Relaxed structures: Fe2CoNi2

In Fe2CoNi2, every Ni atom was replaced by Mn, Pd or Pt. Each began in the structure of Fe2CoNi2, and the atoms and the lattice relaxed within its symmetry.

Fe2CoNi2 (I4mm), spin-polarized, unstable to distortion according to a learned potential, relaxed in PBEsol:
{"group": "I4mm", "cell": {"a": 2.906, "c": 12.931}, "sites": [["Co", "2a", 0, 0, 0.0028], ["Fe", "2a", 0, 0, 0.595], ["Fe", "2a", 0, 0, 0.8038], ["Ni", "2a", 0, 0, 0.201], ["Ni", "2a", 0, 0, 0.3974]]}

Fe2CoNi2 (I4mm), spin-polarized, unstable to distortion according to a learned potential, relaxed in r2SCAN:
{"group": "I4mm", "cell": {"a": 2.885, "c": 13.634}, "sites": [["Co", "2a", 0, 0, 0.0032], ["Fe", "2a", 0, 0, 0.5957], ["Fe", "2a", 0, 0, 0.8024], ["Ni", "2a", 0, 0, 0.2015], ["Ni", "2a", 0, 0, 0.3972]]}

Fe2CoPd2 (I4mm), spin-polarized, relaxed in PBEsol:
{"group": "I4mm", "cell": {"a": 2.712, "c": 17.27}, "sites": [["Co", "2a", 0, 0, 0.0096], ["Fe", "2a", 0, 0, 0.5897], ["Fe", "2a", 0, 0, 0.8008], ["Pd", "2a", 0, 0, 0.1955], ["Pd", "2a", 0, 0, 0.4044]]}

Fe2CoPd2 (I4mm), spin-polarized, relaxed in r2SCAN:
{"group": "I4mm", "cell": {"a": 2.792, "c": 16.945}, "sites": [["Co", "2a", 0, 0, 0.0104], ["Fe", "2a", 0, 0, 0.5893], ["Fe", "2a", 0, 0, 0.8008], ["Pd", "2a", 0, 0, 0.1931], ["Pd", "2a", 0, 0, 0.4064]]}

Fe2CoPt2 (I4mm), spin-polarized, relaxed in PBEsol:
{"group": "I4mm", "cell": {"a": 2.717, "c": 17.407}, "sites": [["Co", "2a", 0, 0, 0.0088], ["Fe", "2a", 0, 0, 0.5904], ["Fe", "2a", 0, 0, 0.8009], ["Pt", "2a", 0, 0, 0.1954], ["Pt", "2a", 0, 0, 0.4046]]}

Fe2CoPt2 (I4mm), spin-polarized, relaxed in r2SCAN:
{"group": "I4mm", "cell": {"a": 2.795, "c": 17.064}, "sites": [["Co", "2a", 0, 0, 0.0101], ["Fe", "2a", 0, 0, 0.5897], ["Fe", "2a", 0, 0, 0.8009], ["Pt", "2a", 0, 0, 0.1928], ["Pt", "2a", 0, 0, 0.4065]]}

Fe2CoPd2 (I4mm), held on the lattice of Fe2CoNi2, spin-polarized, relaxed in PBEsol:
{"group": "I4mm", "cell": {"a": 2.906, "c": 12.931}, "sites": [["Co", "2a", 0, 0, 0.0088], ["Fe", "2a", 0, 0, 0.5899], ["Fe", "2a", 0, 0, 0.8015], ["Pd", "2a", 0, 0, 0.1981], ["Pd", "2a", 0, 0, 0.4017]]}

Fe2CoPd2 (I4mm), held on the lattice of Fe2CoNi2, spin-polarized, relaxed in r2SCAN:
{"group": "I4mm", "cell": {"a": 2.884, "c": 13.633}, "sites": [["Co", "2a", 0, 0, 0.0101], ["Fe", "2a", 0, 0, 0.5885], ["Fe", "2a", 0, 0, 0.8015], ["Pd", "2a", 0, 0, 0.1983], ["Pd", "2a", 0, 0, 0.4016]]}
